Sn3SO6 (P21/m)

Sn3SO6 was modelled from Pb3SO6 (P21/m) by replacing Pb by Sn.

Method
The geometry is from rev-vdW-DF2 (VASP, 520 eV cutoff) under symmetry constraints. Single-point runs followed with the hybrid HSE06@PBE (GPAW) and mBJ (VASP).

Computing times, on virtual CPUs of a shared server
Method | k-points | One run
rev-vdW-DF2 (VASP) | 3×4×3 | not given
mBJ (VASP) | 3×4×3 | not given
HSE06@PBE (GPAW) | 2×2×2 | 6.9 min on 6 CPUs
One run is the wall time to compute the 20-atom cell from scratch, at fixed geometry with those k-points, plus any analysis of its bands, orbitals and charges, which differs between methods.

A machine-learned potential finds that this structure, once disturbed, distorts and gains at least 5 meV per atom. The HSE06@PBE k-mesh misses a band edge, which was reached by a step of 0.08 eV along the rev-vdW-DF2 bands. The formation energy's elemental references include the S8 molecule. In rev-vdW-DF2, the conduction edge lies off the points of symmetry and was only roughly located, which at times puts the electron mass 10% or more off.

Structure
The crystal is monoclinic (P21/m). Its primitive cell in extended XYZ format, in Å:
20
Lattice="7.0415 0 0.1168 0 5.5835 0 -1.6415 0 7.8597" pbc="T T T"
O 5.202 2.795 3.114
O 0.198 0.003 4.862
O 0.198 2.788 4.862
O 5.202 5.58 3.114
O 0.913 1.396 2.218
O 4.486 4.188 5.759
O -0.211 1.396 7.692
O 5.611 4.188 0.285
O 2.503 2.988 6.584
O 2.897 0.197 1.392
O 2.897 2.595 1.392
O 2.503 5.387 6.584
S 2.014 1.396 1.182
S 3.386 4.188 6.795
Sn 5.225 1.396 1.369
Sn 0.175 4.188 6.607
Sn 1.823 1.396 4.647
Sn 3.577 4.188 3.329
Sn 5.417 1.396 4.984
Sn -0.017 4.188 2.993

Properties
Property | Method and value
Band gap (eV) | rev-vdW-DF2 gives 2.31, HSE06@PBE gives 3.12, mBJ gives 2.74
Formation energy (eV/atom) | rev-vdW-DF2 gives −1.490
Volume per atom (Å³) | rev-vdW-DF2 gives 15.50
Harmonic-mean electron mass (m_e) | rev-vdW-DF2 gives 0.901

In rev-vdW-DF2 the gap is indirect; the valence edge is mainly O p and Sn s; the conduction edge is mainly Sn p.